Relaxed structures: Sn3Si5

In Sn3Si5, every Sn atom was replaced by C, Ge or Pb. Each began in the structure of Sn3Si5, and the atoms and the lattice relaxed within its symmetry.

Sn3Si5 (R3m), relaxed in MS-PBEl (VASP):
{"group": "R3m", "cell": {"a": 4.163, "c": 40.949}, "sites": [["Si", "3a", 0, 0, 0.0641], ["Si", "3a", 0, 0, 0.3114], ["Si", "3a", 0, 0, 0.5581], ["Si", "3a", 0, 0, 0.8169], ["Si", "3a", 0, 0, 0.8745], ["Sn", "3a", 0, 0, 0.1277], ["Sn", "3a", 0, 0, 0.375], ["Sn", "3a", 0, 0, 0.6222]]}

Sn3Si5 (R3m), relaxed in LDA (CP2K):
{"group": "R3m", "cell": {"a": 4.091, "c": 40.137}, "sites": [["Si", "3a", 0, 0, 0.1253], ["Si", "3a", 0, 0, 0.1834], ["Si", "3a", 0, 0, 0.4417], ["Si", "3a", 0, 0, 0.6886], ["Si", "3a", 0, 0, 0.936], ["Sn", "3a", 0, 0, 0.3777], ["Sn", "3a", 0, 0, 0.625], ["Sn", "3a", 0, 0, 0.8724]]}

C3Si5 (R3m), relaxed in r2SCAN (our DFT code):
{"group": "R3m", "cell": {"a": 3.174, "c": 33.264}, "sites": [["C", "3a", 0, 0, 0.1165], ["C", "3a", 0, 0, 0.3745], ["C", "3a", 0, 0, 0.633], ["Si", "3a", 0, 0, 0.0593], ["Si", "3a", 0, 0, 0.3177], ["Si", "3a", 0, 0, 0.5764], ["Si", "3a", 0, 0, 0.8009], ["Si", "3a", 0, 0, 0.8717]]}

C3Si5 (R3m), relaxed in PBEsol (our DFT code):
{"group": "R3m", "cell": {"a": 3.126, "c": 33.772}, "sites": [["C", "3a", 0, 0, 0.1157], ["C", "3a", 0, 0, 0.3744], ["C", "3a", 0, 0, 0.6339], ["Si", "3a", 0, 0, 0.0593], ["Si", "3a", 0, 0, 0.3186], ["Si", "3a", 0, 0, 0.5782], ["Si", "3a", 0, 0, 0.8], ["Si", "3a", 0, 0, 0.8699]]}

C3Si5 (R3m), relaxed in MS-PBEl (VASP):
{"group": "R3m", "cell": {"a": 3.184, "c": 33.356}, "sites": [["C", "3a", 0, 0, 0.1165], ["C", "3a", 0, 0, 0.3744], ["C", "3a", 0, 0, 0.633], ["Si", "3a", 0, 0, 0.0593], ["Si", "3a", 0, 0, 0.3176], ["Si", "3a", 0, 0, 0.5764], ["Si", "3a", 0, 0, 0.801], ["Si", "3a", 0, 0, 0.8716]]}

C3Si5 (R3m), relaxed in HSE06 (our DFT code):
{"group": "R3m", "cell": {"a": 3.161, "c": 33.264}, "sites": [["C", "3a", 0, 0, 0.3668], ["C", "3a", 0, 0, 0.6255], ["C", "3a", 0, 0, 0.8836], ["Si", "3a", 0, 0, 0.1285], ["Si", "3a", 0, 0, 0.1993], ["Si", "3a", 0, 0, 0.4233], ["Si", "3a", 0, 0, 0.6822], ["Si", "3a", 0, 0, 0.9408]]}

C3Si5 (R3m), relaxed in LDA (CP2K):
{"group": "R3m", "cell": {"a": 3.108, "c": 33.404}, "sites": [["C", "3a", 0, 0, 0.3663], ["C", "3a", 0, 0, 0.6256], ["C", "3a", 0, 0, 0.8842], ["Si", "3a", 0, 0, 0.1297], ["Si", "3a", 0, 0, 0.1998], ["Si", "3a", 0, 0, 0.4221], ["Si", "3a", 0, 0, 0.6816], ["Si", "3a", 0, 0, 0.9407]]}

Ge3Si5 (R3m), relaxed in r2SCAN (our DFT code):
{"group": "R3m", "cell": {"a": 3.903, "c": 38.234}, "sites": [["Ge", "3a", 0, 0, 0.3755], ["Ge", "3a", 0, 0, 0.625], ["Ge", "3a", 0, 0, 0.8745], ["Si", "3a", 0, 0, 0.125], ["Si", "3a", 0, 0, 0.1866], ["Si", "3a", 0, 0, 0.4385], ["Si", "3a", 0, 0, 0.6877], ["Si", "3a", 0, 0, 0.9372]]}

Ge3Si5 (R3m), relaxed in PBEsol (our DFT code):
{"group": "R3m", "cell": {"a": 3.898, "c": 38.189}, "sites": [["Ge", "3a", 0, 0, 0.1256], ["Ge", "3a", 0, 0, 0.375], ["Ge", "3a", 0, 0, 0.6244], ["Si", "3a", 0, 0, 0.0628], ["Si", "3a", 0, 0, 0.3122], ["Si", "3a", 0, 0, 0.5615], ["Si", "3a", 0, 0, 0.8135], ["Si", "3a", 0, 0, 0.875]]}

Ge3Si5 (R3m), relaxed in MS-PBEl (VASP):
{"group": "R3m", "cell": {"a": 3.91, "c": 38.316}, "sites": [["Ge", "3a", 0, 0, 0.1254], ["Ge", "3a", 0, 0, 0.375], ["Ge", "3a", 0, 0, 0.6246], ["Si", "3a", 0, 0, 0.0627], ["Si", "3a", 0, 0, 0.3123], ["Si", "3a", 0, 0, 0.5616], ["Si", "3a", 0, 0, 0.8134], ["Si", "3a", 0, 0, 0.875]]}

Ge3Si5 (R3m), relaxed in HSE06 (our DFT code):
{"group": "R3m", "cell": {"a": 3.905, "c": 38.256}, "sites": [["Ge", "3a", 0, 0, 0.3756], ["Ge", "3a", 0, 0, 0.625], ["Ge", "3a", 0, 0, 0.8744], ["Si", "3a", 0, 0, 0.125], ["Si", "3a", 0, 0, 0.1865], ["Si", "3a", 0, 0, 0.4385], ["Si", "3a", 0, 0, 0.6878], ["Si", "3a", 0, 0, 0.9372]]}

Ge3Si5 (R3m), relaxed in LDA (CP2K):
{"group": "R3m", "cell": {"a": 3.86, "c": 37.809}, "sites": [["Ge", "3a", 0, 0, 0.3755], ["Ge", "3a", 0, 0, 0.625], ["Ge", "3a", 0, 0, 0.8745], ["Si", "3a", 0, 0, 0.125], ["Si", "3a", 0, 0, 0.1867], ["Si", "3a", 0, 0, 0.4384], ["Si", "3a", 0, 0, 0.6877], ["Si", "3a", 0, 0, 0.9372]]}

Pb3Si5 (R3m), relaxed in r2SCAN (our DFT code):
{"group": "R3m", "cell": {"a": 4.243, "c": 41.785}, "sites": [["Pb", "3a", 0, 0, 0.1285], ["Pb", "3a", 0, 0, 0.3749], ["Pb", "3a", 0, 0, 0.6213], ["Si", "3a", 0, 0, 0.0647], ["Si", "3a", 0, 0, 0.3111], ["Si", "3a", 0, 0, 0.5569], ["Si", "3a", 0, 0, 0.8182], ["Si", "3a", 0, 0, 0.8744]]}

Pb3Si5 (R3m), relaxed in PBEsol (our DFT code):
{"group": "R3m", "cell": {"a": 4.225, "c": 41.732}, "sites": [["Pb", "3a", 0, 0, 0.379], ["Pb", "3a", 0, 0, 0.6252], ["Pb", "3a", 0, 0, 0.8715], ["Si", "3a", 0, 0, 0.1254], ["Si", "3a", 0, 0, 0.1815], ["Si", "3a", 0, 0, 0.4433], ["Si", "3a", 0, 0, 0.6889], ["Si", "3a", 0, 0, 0.9351]]}

Pb3Si5 (R3m), relaxed in MS-PBEl (VASP):
{"group": "R3m", "cell": {"a": 4.249, "c": 41.897}, "sites": [["Pb", "3a", 0, 0, 0.3787], ["Pb", "3a", 0, 0, 0.625], ["Pb", "3a", 0, 0, 0.8715], ["Si", "3a", 0, 0, 0.1257], ["Si", "3a", 0, 0, 0.1818], ["Si", "3a", 0, 0, 0.4431], ["Si", "3a", 0, 0, 0.6889], ["Si", "3a", 0, 0, 0.9353]]}

Pb3Si5 (R3m), relaxed in HSE06 (our DFT code):
{"group": "R3m", "cell": {"a": 4.232, "c": 41.618}, "sites": [["Pb", "3a", 0, 0, 0.3786], ["Pb", "3a", 0, 0, 0.625], ["Pb", "3a", 0, 0, 0.8716], ["Si", "3a", 0, 0, 0.1256], ["Si", "3a", 0, 0, 0.182], ["Si", "3a", 0, 0, 0.443], ["Si", "3a", 0, 0, 0.6889], ["Si", "3a", 0, 0, 0.9354]]}

Pb3Si5 (R3m), relaxed in LDA (CP2K):
{"group": "R3m", "cell": {"a": 4.156, "c": 40.806}, "sites": [["Pb", "3a", 0, 0, 0.3783], ["Pb", "3a", 0, 0, 0.625], ["Pb", "3a", 0, 0, 0.8718], ["Si", "3a", 0, 0, 0.1254], ["Si", "3a", 0, 0, 0.1824], ["Si", "3a", 0, 0, 0.4427], ["Si", "3a", 0, 0, 0.6889], ["Si", "3a", 0, 0, 0.9356]]}

Ge3Si5 (R3m), held on the lattice of Sn3Si5, relaxed in r2SCAN (our DFT code):
{"group": "R3m", "cell": {"a": 4.152, "c": 40.79}, "sites": [["Ge", "3a", 0, 0, 0.3756], ["Ge", "3a", 0, 0, 0.6249], ["Ge", "3a", 0, 0, 0.8743], ["Si", "3a", 0, 0, 0.1253], ["Si", "3a", 0, 0, 0.1864], ["Si", "3a", 0, 0, 0.4386], ["Si", "3a", 0, 0, 0.6878], ["Si", "3a", 0, 0, 0.9371]]}

Ge3Si5 (R3m), held on the lattice of Sn3Si5, relaxed in PBEsol (our DFT code):
{"group": "R3m", "cell": {"a": 4.14, "c": 40.654}, "sites": [["Ge", "3a", 0, 0, 0.1258], ["Ge", "3a", 0, 0, 0.3751], ["Ge", "3a", 0, 0, 0.6244], ["Si", "3a", 0, 0, 0.0629], ["Si", "3a", 0, 0, 0.3122], ["Si", "3a", 0, 0, 0.5613], ["Si", "3a", 0, 0, 0.8136], ["Si", "3a", 0, 0, 0.8747]]}

Ge3Si5 (R3m), held on the lattice of Sn3Si5, relaxed in MS-PBEl (VASP):
{"group": "R3m", "cell": {"a": 4.163, "c": 40.946}, "sites": [["Ge", "3a", 0, 0, 0.1255], ["Ge", "3a", 0, 0, 0.3749], ["Ge", "3a", 0, 0, 0.6247], ["Si", "3a", 0, 0, 0.0627], ["Si", "3a", 0, 0, 0.3123], ["Si", "3a", 0, 0, 0.5615], ["Si", "3a", 0, 0, 0.8136], ["Si", "3a", 0, 0, 0.8748]]}

Ge3Si5 (R3m), held on the lattice of Sn3Si5, relaxed in HSE06 (our DFT code):
{"group": "R3m", "cell": {"a": 4.146, "c": 40.734}, "sites": [["Ge", "3a", 0, 0, 0.3756], ["Ge", "3a", 0, 0, 0.6249], ["Ge", "3a", 0, 0, 0.8742], ["Si", "3a", 0, 0, 0.1253], ["Si", "3a", 0, 0, 0.1864], ["Si", "3a", 0, 0, 0.4387], ["Si", "3a", 0, 0, 0.6878], ["Si", "3a", 0, 0, 0.9371]]}

Ge3Si5 (R3m), held on the lattice of Sn3Si5, relaxed in LDA (CP2K):
{"group": "R3m", "cell": {"a": 4.09, "c": 40.136}, "sites": [["Ge", "3a", 0, 0, 0.1257], ["Ge", "3a", 0, 0, 0.3751], ["Ge", "3a", 0, 0, 0.6245], ["Si", "3a", 0, 0, 0.0628], ["Si", "3a", 0, 0, 0.3122], ["Si", "3a", 0, 0, 0.5615], ["Si", "3a", 0, 0, 0.8135], ["Si", "3a", 0, 0, 0.8747]]}
